Relaxed structures: WO3

In WO3, one W atom in 8 was replaced by Mg, Pt or Au. All runs used one cell of 32 atoms, in which the atoms and the lattice relaxed.

Mg substituting for W in WO3 (P4/nmm), 1 in 8, relaxed in r2SCAN (VASP):
{"group": "I4mm", "cell": {"a": 10.769, "c": 7.81}, "sites": [["Mg", "2a", 0, 0, 0.7664], ["O", "2a", 0, 0, 0.0239], ["O", "2a", 0, 0, 0.505], ["O", "4b", 0, 0.5, 0.003], ["O", "8c", 0.125, 0.125, 0.251], ["O", "8c", 0.1292, 0.1292, 0.7551], ["O", "8c", 0.2469, 0.2469, 0.4929], ["O", "16e", 0.1231, 0.3748, 0.2479], ["W", "2a", 0, 0, 0.2747], ["W", "4b", 0, 0.5, 0.2771], ["W", "8c", 0.2438, 0.2438, 0.7226]]}

Mg substituting for W in WO3 (P4/nmm), 1 in 8, relaxed in PBEsol (VASP):
{"group": "I4mm", "cell": {"a": 10.787, "c": 7.767}, "sites": [["Mg", "2a", 0, 0, 0.7664], ["O", "2a", 0, 0, 0.0236], ["O", "2a", 0, 0, 0.505], ["O", "4b", 0, 0.5, 0.0027], ["O", "8c", 0.1252, 0.1252, 0.254], ["O", "8c", 0.1293, 0.1293, 0.7534], ["O", "8c", 0.2485, 0.2485, 0.4927], ["O", "16e", 0.1232, 0.3748, 0.2474], ["W", "2a", 0, 0, 0.2709], ["W", "4b", 0, 0.5, 0.2734], ["W", "8c", 0.2444, 0.2444, 0.7257]]}

Pt substituting for W in WO3 (P4/nmm), 1 in 8, spin-polarized, relaxed in r2SCAN (VASP):
{"group": "I4mm", "cell": {"a": 10.678, "c": 7.82}, "sites": [["O", "2a", 0, 0, 0.5087], ["O", "2a", 0, 0, 0.9961], ["O", "4b", 0, 0.5, 0.0083], ["O", "8c", 0.124, 0.124, 0.2469], ["O", "8c", 0.1268, 0.1268, 0.749], ["O", "8c", 0.2496, 0.2496, 0.4952], ["O", "16e", 0.1239, 0.3742, 0.2524], ["Pt", "2a", 0, 0, 0.762], ["W", "2a", 0, 0, 0.28], ["W", "4b", 0, 0.5, 0.2829], ["W", "8c", 0.2479, 0.2479, 0.7218]]}

Au substituting for W in WO3 (P4/nmm), 1 in 8, relaxed in r2SCAN (VASP):
{"group": "I4mm", "cell": {"a": 10.747, "c": 7.713}, "sites": [["Au", "2a", 0, 0, 0.7556], ["O", "2a", 0, 0, 0.012], ["O", "2a", 0, 0, 0.499], ["O", "4b", 0, 0.5, 0.001], ["O", "8c", 0.1264, 0.1264, 0.2542], ["O", "8c", 0.1273, 0.1273, 0.7559], ["O", "8c", 0.2499, 0.2499, 0.0013], ["O", "16e", 0.1239, 0.3748, 0.2544], ["W", "2a", 0, 0, 0.2559], ["W", "4b", 0, 0.5, 0.2313], ["W", "8c", 0.2482, 0.2482, 0.7331]]}

Au substituting for W in WO3 (P4/nmm), 1 in 8, relaxed in PBEsol (VASP):
{"group": "I4mm", "cell": {"a": 10.751, "c": 7.671}, "sites": [["Au", "2a", 0, 0, 0.754], ["O", "2a", 0, 0, 0.0099], ["O", "2a", 0, 0, 0.4982], ["O", "4b", 0, 0.5, 0.0005], ["O", "8c", 0.1264, 0.1264, 0.253], ["O", "8c", 0.1269, 0.1269, 0.7537], ["O", "8c", 0.2497, 0.2497, 0.0008], ["O", "16e", 0.124, 0.3749, 0.254], ["W", "2a", 0, 0, 0.2542], ["W", "4b", 0, 0.5, 0.2352], ["W", "8c", 0.2483, 0.2483, 0.7376]]}
